Relaxed structures: Ti2CrIr2CuGa2

A uniaxial stress strained Ti2CrIr2CuGa2 along [100]. Positive strain is tensile. Indices refer to the conventional cell of the ordered crystal (P-4m2). On the cubic axes of the simpler crystal in which Cr and Cu aren't told apart, [100] is of the type <110>. The atoms and the rest of the lattice relaxed, so that the only stress is the imposed one.

Ti2CrIr2CuGa2 (P-4m2), +0.5% uniaxial strain along [100], spin-polarized, relaxed in PBEsol (VASP):
{"group": "Pmm2", "cell": {"a": 4.253, "b": 4.272, "c": 6.011}, "sites": [["Cr", "1a", 0, 0, 0.0001], ["Cu", "1d", 0.5, 0.5, 0.4996], ["Ga", "1b", 0, 0.5, 0.2515], ["Ga", "1c", 0.5, 0, 0.749], ["Ir", "1a", 0, 0, 0.5001], ["Ir", "1d", 0.5, 0.5, 0], ["Ti", "1b", 0, 0.5, 0.7549], ["Ti", "1c", 0.5, 0, 0.2449]]}

Ti2CrIr2CuGa2 (P-4m2), +1% uniaxial strain along [100], spin-polarized, relaxed in PBEsol (VASP):
{"group": "Pmm2", "cell": {"a": 4.255, "b": 4.293, "c": 5.989}, "sites": [["Cr", "1a", 0, 0, 0.0001], ["Cu", "1d", 0.5, 0.5, 0.4992], ["Ga", "1b", 0, 0.5, 0.2519], ["Ga", "1c", 0.5, 0, 0.7491], ["Ir", "1a", 0, 0, 0.5001], ["Ir", "1d", 0.5, 0.5, 0], ["Ti", "1b", 0, 0.5, 0.7547], ["Ti", "1c", 0.5, 0, 0.245]]}

Ti2CrIr2CuGa2 (P-4m2), +1.5% uniaxial strain along [100], spin-polarized, relaxed in PBEsol (VASP):
{"group": "Pmm2", "cell": {"a": 4.258, "b": 4.314, "c": 5.968}, "sites": [["Cr", "1a", 0, 0, 0.0001], ["Cu", "1d", 0.5, 0.5, 0.4988], ["Ga", "1b", 0, 0.5, 0.2523], ["Ga", "1c", 0.5, 0, 0.7491], ["Ir", "1a", 0, 0, 0.5001], ["Ir", "1d", 0.5, 0.5, 0.9999], ["Ti", "1b", 0, 0.5, 0.7545], ["Ti", "1c", 0.5, 0, 0.2452]]}

Ti2CrIr2CuGa2 (P-4m2), +1.5% uniaxial strain along [100], other dimensions held, spin-polarized, relaxed in PBEsol (VASP):
{"group": "Pmm2", "cell": {"a": 4.25, "b": 4.314, "c": 6.034}, "sites": [["Cr", "1a", 0, 0, 0.0002], ["Cu", "1d", 0.5, 0.5, 0.4985], ["Ga", "1b", 0, 0.5, 0.2521], ["Ga", "1c", 0.5, 0, 0.7495], ["Ir", "1a", 0, 0, 0.5002], ["Ir", "1d", 0.5, 0.5, 0.9999], ["Ti", "1b", 0, 0.5, 0.7547], ["Ti", "1c", 0.5, 0, 0.2449]]}
